Relaxed structures: KLiSnS2

Hydrostatic pressure was applied to KLiSnS2. The atoms and the lattice relaxed at each pressure.

KLiSnS2 (C2/m), relaxed in PBEsol (our DFT code):
{"group": "C2/m", "cell": {"a": 15.398, "b": 3.965, "c": 8.744, "beta": 104.07}, "sites": [["K", "4i", 0.1583, 0, 0.2709], ["Li", "4i", 0.2008, 0, 0.9124], ["S", "4i", 0.1388, 0.5, 0.9875], ["S", "4i", 0.157, 0, 0.6285], ["Sn", "4i", 0.0618, 0.5, 0.6977]]}

KLiSnS2 (C2/m), relaxed in optB88-vdW (CP2K):
{"group": "C2/m", "cell": {"a": 15.083, "b": 4.09, "c": 8.753, "beta": 96.99}, "sites": [["K", "4i", 0.1702, 0, 0.2971], ["Li", "4i", 0.1981, 0, 0.9249], ["S", "4i", 0.1385, 0.5, 0.014], ["S", "4i", 0.1543, 0, 0.6488], ["Sn", "4i", 0.0546, 0.5, 0.7401]]}

KLiSnS2 (C2/m), at 1 GPa, relaxed in HSE06 (our DFT code):
{"group": "C2/m", "cell": {"a": 15.179, "b": 3.947, "c": 8.717, "beta": 101.17}, "sites": [["K", "4i", 0.1589, 0, 0.2809], ["Li", "4i", 0.2013, 0, 0.9175], ["S", "4i", 0.1381, 0.5, 0.9955], ["S", "4i", 0.1568, 0, 0.6383], ["Sn", "4i", 0.0612, 0.5, 0.7146]]}

KLiSnS2 (C2/m), at 1 GPa, relaxed in PBEsol (our DFT code):
{"group": "C2/m", "cell": {"a": 14.804, "b": 3.926, "c": 8.651, "beta": 103.51}, "sites": [["K", "4i", 0.1584, 0, 0.2724], ["Li", "4i", 0.1997, 0, 0.9129], ["S", "4i", 0.1348, 0.5, 0.9888], ["S", "4i", 0.1566, 0, 0.6283], ["Sn", "4i", 0.0569, 0.5, 0.6977]]}

KLiSnS2 (C2/m), at 1 GPa, relaxed in r2SCAN (our DFT code):
{"group": "C2/m", "cell": {"a": 14.936, "b": 3.954, "c": 8.714, "beta": 100.64}, "sites": [["K", "4i", 0.1611, 0, 0.2828], ["Li", "4i", 0.2002, 0, 0.9176], ["S", "4i", 0.1365, 0.5, 0.9971], ["S", "4i", 0.1559, 0, 0.6383], ["Sn", "4i", 0.0582, 0.5, 0.7169]]}

KLiSnS2 (C2/m), at 2 GPa, relaxed in HSE06 (our DFT code):
{"group": "C2/m", "cell": {"a": 14.766, "b": 3.916, "c": 8.628, "beta": 101.32}, "sites": [["K", "4i", 0.1606, 0, 0.281], ["Li", "4i", 0.2002, 0, 0.9171], ["S", "4i", 0.1353, 0.5, 0.9953], ["S", "4i", 0.1553, 0, 0.6361], ["Sn", "4i", 0.0566, 0.5, 0.7116]]}

KLiSnS2 (C2/m), at 2 GPa, relaxed in PBEsol (our DFT code):
{"group": "C2/m", "cell": {"a": 14.351, "b": 3.915, "c": 8.488, "beta": 101.5}, "sites": [["K", "4i", 0.168, 0, 0.2831], ["Li", "4i", 0.1974, 0, 0.9164], ["S", "4i", 0.1328, 0.5, 0.9991], ["S", "4i", 0.1501, 0, 0.6318], ["Sn", "4i", 0.0485, 0.5, 0.7105]]}

KLiSnS2 (C2/m), at 2 GPa, relaxed in r2SCAN (our DFT code):
{"group": "C2/m", "cell": {"a": 14.589, "b": 3.925, "c": 8.624, "beta": 100.82}, "sites": [["K", "4i", 0.1626, 0, 0.2823], ["Li", "4i", 0.1993, 0, 0.9169], ["S", "4i", 0.1342, 0.5, 0.9968], ["S", "4i", 0.1546, 0, 0.6359], ["Sn", "4i", 0.0543, 0.5, 0.7137]]}

KLiSnS2 (C2/m), at 3 GPa, relaxed in HSE06 (our DFT code):
{"group": "C2/m", "cell": {"a": 14.454, "b": 3.892, "c": 8.541, "beta": 101.07}, "sites": [["K", "4i", 0.1633, 0, 0.2825], ["Li", "4i", 0.1993, 0, 0.9173], ["S", "4i", 0.1333, 0.5, 0.9969], ["S", "4i", 0.1535, 0, 0.6352], ["Sn", "4i", 0.0525, 0.5, 0.7119]]}

KLiSnS2 (C2/m), at 3 GPa, relaxed in PBEsol (our DFT code):
{"group": "C2/m", "cell": {"a": 14.036, "b": 3.897, "c": 8.378, "beta": 100.69}, "sites": [["K", "4i", 0.1739, 0, 0.2879], ["Li", "4i", 0.1958, 0, 0.9175], ["S", "4i", 0.1314, 0.5, 0.0045], ["S", "4i", 0.1454, 0, 0.6325], ["Sn", "4i", 0.0421, 0.5, 0.7166]]}

KLiSnS2 (C2/m), at 3 GPa, relaxed in r2SCAN (our DFT code):
{"group": "C2/m", "cell": {"a": 14.322, "b": 3.901, "c": 8.542, "beta": 100.68}, "sites": [["K", "4i", 0.1649, 0, 0.2833], ["Li", "4i", 0.1985, 0, 0.9169], ["S", "4i", 0.1326, 0.5, 0.998], ["S", "4i", 0.1529, 0, 0.6347], ["Sn", "4i", 0.0506, 0.5, 0.7135]]}

KLiSnS2 (C2/m), at 4 GPa, relaxed in HSE06 (our DFT code):
{"group": "C2/m", "cell": {"a": 14.203, "b": 3.871, "c": 8.459, "beta": 100.82}, "sites": [["K", "4i", 0.1664, 0, 0.2843], ["Li", "4i", 0.1984, 0, 0.9175], ["S", "4i", 0.1319, 0.5, 0.9989], ["S", "4i", 0.1513, 0, 0.6345], ["Sn", "4i", 0.0487, 0.5, 0.7129]]}

KLiSnS2 (C2/m), at 4 GPa, relaxed in PBEsol (our DFT code):
{"group": "C2/m", "cell": {"a": 13.822, "b": 3.879, "c": 8.291, "beta": 100.55}, "sites": [["K", "4i", 0.1784, 0, 0.2906], ["Li", "4i", 0.1946, 0, 0.9175], ["S", "4i", 0.1306, 0.5, 0.0072], ["S", "4i", 0.1416, 0, 0.6314], ["Sn", "4i", 0.0371, 0.5, 0.7186]]}

KLiSnS2 (C2/m), at 4 GPa, relaxed in r2SCAN (our DFT code):
{"group": "C2/m", "cell": {"a": 14.104, "b": 3.88, "c": 8.465, "beta": 100.52}, "sites": [["K", "4i", 0.1675, 0, 0.2845], ["Li", "4i", 0.1977, 0, 0.9169], ["S", "4i", 0.1314, 0.5, 0.9995], ["S", "4i", 0.1509, 0, 0.6337], ["Sn", "4i", 0.0472, 0.5, 0.7139]]}

KLiSnS2 (C2/m), at 4 GPa, relaxed in optB88-vdW (CP2K):
{"group": "C2/m", "cell": {"a": 13.98, "b": 3.962, "c": 8.378, "beta": 99.38}, "sites": [["K", "4i", 0.1814, 0, 0.2953], ["Li", "4i", 0.1937, 0, 0.92], ["S", "4i", 0.1324, 0.5, 0.0121], ["S", "4i", 0.1421, 0, 0.6351], ["Sn", "4i", 0.0347, 0.5, 0.7264]]}
